Relaxed structures: SiGe

One point defect at a time was put into SiGe: Si vacancy (next to 2 Ge and 2 Si); Ge vacancy (next to 2 Ge and 2 Si). The perfect cell has 30 atoms. Its lattice was held, and the atoms relaxed.

SiGe (Cm), relaxed in PBEsol (GPAW):
{"group": "Cm", "cell": {"a": 6.804, "b": 11.778, "c": 3.938, "beta": 125.37}, "sites": [["Ge", "2a", 0.4926, 0, 0.4925], ["Ge", "4b", 0.2539, 0.3312, 0.7539], ["Si", "2a", 0.2429, 0, 0.7428], ["Si", "4b", 0.0033, 0.1645, 0.5034]]}

A neutral Si vacancy (next to 2 Ge and 2 Si) in SiGe (Cm), 30-atom cell, relaxed in PBEsol (GPAW):
29
Lattice="-5.9073 -5.8888 -2.7744 -5.9073 5.8888 -2.7744 7.8764 0 -5.5488" pbc="T T T"
Si -1.959 0 -9.72
Si -0.041 -3.928 -8.315
Ge -3.953 0 -8.342
Ge 0.043 0 -8.307
Si -0.041 3.928 -8.315
Ge 3.939 -1.935 -7.016
Ge 3.939 1.935 -7.016
Ge -3.87 -1.959 -6.841
Ge -0.037 -1.982 -6.825
Ge -3.87 1.959 -6.841
Ge -0.037 1.982 -6.825
Si -5.904 -1.929 -5.514
Si 2.018 -1.941 -5.53
Si -5.904 1.929 -5.514
Si 2.018 1.941 -5.53
Si -1.946 -1.717 -5.307
Si -1.946 1.717 -5.307
Ge -5.958 -3.957 -4.205
Si -5.846 0 -4.159
Si 1.916 0 -4.203
Si 5.881 0 -4.219
Ge -5.958 3.957 -4.205
Ge -1.97 -3.864 -4.139
Ge -1.97 3.864 -4.139
Ge -3.635 0 -3.083
Ge -0.289 0 -3.087
Si -3.957 -3.983 -2.775
Ge 3.909 0 -2.819
Si -3.957 3.983 -2.775

A neutral Ge vacancy (next to 2 Ge and 2 Si) in SiGe (Cm), 30-atom cell, relaxed in PBEsol (GPAW):
29
Lattice="-5.9073 -5.8888 -2.7744 -5.9073 5.8888 -2.7744 7.8764 0 -5.5488" pbc="T T T"
Si -1.961 0 -9.742
Si 0.029 -3.99 -8.355
Ge -3.988 0 -8.369
Ge 0.067 0 -8.355
Si 0.029 3.99 -8.355
Ge -3.924 -1.975 -6.893
Ge 0.033 -2.031 -6.94
Ge 3.921 -1.942 -6.906
Ge 3.921 1.942 -6.906
Ge -3.924 1.975 -6.893
Ge 0.033 2.031 -6.94
Si -5.901 -1.988 -5.513
Si -1.904 -1.919 -5.505
Si 1.943 -1.894 -5.478
Si -1.904 1.919 -5.505
Si 1.943 1.894 -5.478
Si -5.901 1.988 -5.513
Ge -5.907 -4.116 -4.271
Ge -5.907 4.116 -4.271
Si -5.8 0 -4.199
Si 5.771 0 -4.187
Ge -1.993 -3.902 -4.121
Si -1.497 0 -4.143
Si 1.475 0 -4.092
Ge -1.993 3.902 -4.121
Ge -3.706 0 -2.872
Si -3.996 -3.948 -2.76
Ge 3.686 0 -2.817
Si -3.996 3.948 -2.76
